Crystal record: Pd3Pb4 (C2/m)

Pd3Pb4 was built from Pd3Sn4 (C2/m) by replacing Sn by Pb.

We optimised the atoms and lattice with plane-wave r2SCAN in VASP, keeping the symmetry. For comparison we relaxed it with PBEsol (VASP) and the machine-learned potential SevenNet-0.

Computing times, on virtual CPUs of a shared Intel Xeon server
Method | k-points | One run
r2SCAN (VASP) | 10×10×7 | not given
r2SCAN (GPAW) | 10×10×7 | 15 min on 8 CPUs
PBEsol (VASP) | 10×10×7 | not given
SCAN (VASP) | 10×10×7 | not given
MS-B86bl (VASP) | 10×10×7 | not given
SevenNet-0 | n/a | under 1 s on 1 CPU
One run is the wall time to compute the 7-atom cell from scratch, at fixed geometry with those k-points, plus any analysis of its bands, orbitals and charges, which differs between methods.

The density of states is a broadened average over interpolated bands, and can be 20% or more from the value at the Fermi level itself.

Formation energy (eV/atom): r2SCAN gives −0.267, PBEsol gives −0.233, SevenNet-0 gives −0.244
Volume per atom (Å³): r2SCAN gives 22.99, PBEsol gives 22.29, SevenNet-0 gives 23.97
Bulk modulus (GPa): SevenNet-0 gives 63
Density of states at E_F (states/eV per atom): r2SCAN gives 0.43, PBEsol gives 0.44

It has no band gap in r2SCAN, and the states at the Fermi level are mainly Pd d and Pb p.

At 0 K, SevenNet-0 finds no imaginary vibration in a supercell of 56 atoms.

The crystal is monoclinic (C2/m). Its primitive cell in POSCAR format:
Pd3Pb4
1.0
6.5728 -2.1941 -0.0856
6.5728 2.1941 -0.0856
-1.5147 0 5.6001
Pd Pb
3 4
Direct
0 0 0
0.2205 0.2205 0.324
0.7795 0.7795 0.676
0.1698 0.1698 0.8088
0.8302 0.8302 0.1912
0.4261 0.4261 0.6823
0.5739 0.5739 0.3177